Relaxed structures: U2W

In U2W, every U atom was replaced by Sc, Ge, Y or La. Each began in the structure of U2W, and the atoms and the lattice relaxed within its symmetry.

U2W (I4/mmm), relaxed in rMS-RPBEl (VASP):
{"group": "I4/mmm", "cell": {"a": 3.39, "c": 9.603}, "sites": [["U", "4e", 0, 0, 0.3186], ["W", "2a", 0, 0, 0]]}

Sc2W (I4/mmm), unstable to distortion according to a learned potential, relaxed in PBEsol (our DFT code):
{"group": "I4/mmm", "cell": {"a": 3.218, "c": 11.827}, "sites": [["Sc", "4e", 0, 0, 0.3598], ["W", "2a", 0, 0, 0]]}

Sc2W (I4/mmm), unstable to distortion according to a learned potential, relaxed in rMS-RPBEl (VASP):
{"group": "I4/mmm", "cell": {"a": 3.233, "c": 12.35}, "sites": [["Sc", "4e", 0, 0, 0.36], ["W", "2a", 0, 0, 0]]}

Sc2W (I4/mmm), unstable to distortion according to a learned potential, relaxed in HSE03 (our DFT code):
{"group": "I4/mmm", "cell": {"a": 3.255, "c": 12.044}, "sites": [["Sc", "4e", 0, 0, 0.3602], ["W", "2a", 0, 0, 0]]}

Sc2W (I4/mmm), unstable to distortion according to a learned potential, relaxed in HSE06 (our DFT code):
{"group": "I4/mmm", "cell": {"a": 3.254, "c": 12.045}, "sites": [["Sc", "4e", 0, 0, 0.3601], ["W", "2a", 0, 0, 0]]}

Ge2W (I4/mmm), relaxed in rMS-RPBEl (VASP):
{"group": "I4/mmm", "cell": {"a": 3.321, "c": 8.195}, "sites": [["Ge", "4e", 0, 0, 0.3373], ["W", "2a", 0, 0, 0]]}

Ge2W (I4/mmm), relaxed in HSE03 (our DFT code):
{"group": "I4/mmm", "cell": {"a": 3.318, "c": 8.17}, "sites": [["Ge", "4e", 0, 0, 0.3377], ["W", "2a", 0, 0, 0]]}

Y2W (I4/mmm), unstable to distortion according to a learned potential, relaxed in r2SCAN (our DFT code):
{"group": "I4/mmm", "cell": {"a": 3.401, "c": 13.778}, "sites": [["W", "2a", 0, 0, 0], ["Y", "4e", 0, 0, 0.3687]]}

Y2W (I4/mmm), unstable to distortion according to a learned potential, relaxed in PBEsol (our DFT code):
{"group": "I4/mmm", "cell": {"a": 3.368, "c": 13.369}, "sites": [["W", "2a", 0, 0, 0], ["Y", "4e", 0, 0, 0.367]]}

Y2W (I4/mmm), unstable to distortion according to a learned potential, relaxed in rMS-RPBEl (VASP):
{"group": "I4/mmm", "cell": {"a": 3.411, "c": 13.733}, "sites": [["W", "2a", 0, 0, 0], ["Y", "4e", 0, 0, 0.369]]}

Y2W (I4/mmm), unstable to distortion according to a learned potential, relaxed in HSE03 (our DFT code):
{"group": "I4/mmm", "cell": {"a": 3.384, "c": 13.9}, "sites": [["W", "2a", 0, 0, 0], ["Y", "4e", 0, 0, 0.3684]]}

Y2W (I4/mmm), unstable to distortion according to a learned potential, relaxed in HSE06 (our DFT code):
{"group": "I4/mmm", "cell": {"a": 3.378, "c": 13.95}, "sites": [["W", "2a", 0, 0, 0], ["Y", "4e", 0, 0, 0.3685]]}

La2W (I4/mmm), unstable to distortion according to a learned potential, relaxed in PBEsol (our DFT code):
{"group": "I4/mmm", "cell": {"a": 3.453, "c": 13.938}, "sites": [["La", "4e", 0, 0, 0.3692], ["W", "2a", 0, 0, 0]]}

La2W (I4/mmm), unstable to distortion according to a learned potential, relaxed in rMS-RPBEl (VASP):
{"group": "I4/mmm", "cell": {"a": 3.485, "c": 14.614}, "sites": [["La", "4e", 0, 0, 0.3744], ["W", "2a", 0, 0, 0]]}

La2W (I4/mmm), unstable to distortion according to a learned potential, relaxed in HSE03 (our DFT code):
{"group": "I4/mmm", "cell": {"a": 3.528, "c": 14.561}, "sites": [["La", "4e", 0, 0, 0.3747], ["W", "2a", 0, 0, 0]]}

La2W (I4/mmm), unstable to distortion according to a learned potential, relaxed in HSE06 (our DFT code):
{"group": "I4/mmm", "cell": {"a": 3.529, "c": 14.606}, "sites": [["La", "4e", 0, 0, 0.3753], ["W", "2a", 0, 0, 0]]}

Sc2W (I4/mmm), held on the lattice of U2W, relaxed in r2SCAN (our DFT code):
{"group": "I4/mmm", "cell": {"a": 3.423, "c": 9.669}, "sites": [["Sc", "4e", 0, 0, 0.3496], ["W", "2a", 0, 0, 0]]}

Sc2W (I4/mmm), held on the lattice of U2W, relaxed in PBEsol (our DFT code):
{"group": "I4/mmm", "cell": {"a": 3.394, "c": 9.608}, "sites": [["Sc", "4e", 0, 0, 0.3495], ["W", "2a", 0, 0, 0]]}

Sc2W (I4/mmm), held on the lattice of U2W, relaxed in rMS-RPBEl (VASP):
{"group": "I4/mmm", "cell": {"a": 3.39, "c": 9.603}, "sites": [["Sc", "4e", 0, 0, 0.3488], ["W", "2a", 0, 0, 0]]}

Sc2W (I4/mmm), held on the lattice of U2W, relaxed in HSE03 (our DFT code):
{"group": "I4/mmm", "cell": {"a": 3.414, "c": 9.584}, "sites": [["Sc", "4e", 0, 0, 0.3493], ["W", "2a", 0, 0, 0]]}

Sc2W (I4/mmm), held on the lattice of U2W, relaxed in HSE06 (our DFT code):
{"group": "I4/mmm", "cell": {"a": 3.412, "c": 9.561}, "sites": [["Sc", "4e", 0, 0, 0.3493], ["W", "2a", 0, 0, 0]]}
